Relaxed structures: W2Se3Te

The amount of As in W2Se3Te was varied, by putting it in place of one Se atom (site 3 of 3) in cells of 24 and 12 atoms. In each cell the atoms and the lattice relaxed.

As substituting for Se (site 3 of 3) in W2Se3Te (P3m1), 8.33% As, relaxed in PBE+D3(BJ) (VASP):
{"group": "P3m1", "cell": {"a": 6.683, "c": 12.86}, "sites": [["As", "1a", 0, 0, 0.6143], ["Se", "1a", 0, 0, 0.8736], ["Se", "1c", "2/3", "1/3", 0.3901], ["Se", "3d", 0.0008, 0.5004, 0.6158], ["Se", "3d", 0.1656, 0.3312, 0.3906], ["Se", "3d", 0.5008, 0.0016, 0.8732], ["Te", "1c", "2/3", "1/3", 0.1147], ["Te", "3d", 0.1669, 0.3337, 0.114], ["W", "1a", 0, 0, 0.2622], ["W", "1c", "2/3", "1/3", 0.7436], ["W", "3d", 0.0007, 0.5004, 0.2631], ["W", "3d", 0.1659, 0.3318, 0.7438]]}

As substituting for Se (site 3 of 3) in W2Se3Te (P3m1), 16.7% As, spin-polarized, relaxed in PBE+D3(BJ) (VASP):
12
Lattice="3.3296 0 0 -1.6648 2.8835 0 0 0 25.8353" pbc="T T T"
Te 0 0 1.519
W 1.665 0.961 3.432
Se 0 0 5.088
As 1.665 0.961 7.903
W 0 0 9.589
Se 1.665 0.961 11.276
Te 0 0 14.346
W 1.665 0.961 16.262
Se 0 0 17.912
Se 1.665 0.961 20.893
W 0 0 22.562
Se 1.665 0.961 24.229
